Relaxed structures: NiAgCu2

In NiAgCu2, every Ni atom was replaced by Co or Pt. Each began in the structure of NiAgCu2, and the atoms and the lattice relaxed within its symmetry.

PtAgCu2 (P2), held on the lattice of NiAgCu2, relaxed in PBEsol:
{"group": "P2", "cell": {"a": 4.452, "b": 5.281, "c": 4.471, "beta": 108.54}, "sites": [["Ag", "1c", 0.5, 0.2524, 0], ["Ag", "1c", 0.5, 0.7399, 0], ["Cu", "1a", 0, 0.5067, 0], ["Cu", "1a", 0, 0.9951, 0], ["Cu", "1b", 0, 0.7502, 0.5], ["Cu", "1d", 0.5, 0.5018, 0.5], ["Pt", "1b", 0, 0.2635, 0.5], ["Pt", "1d", 0.5, 0.9904, 0.5]]}
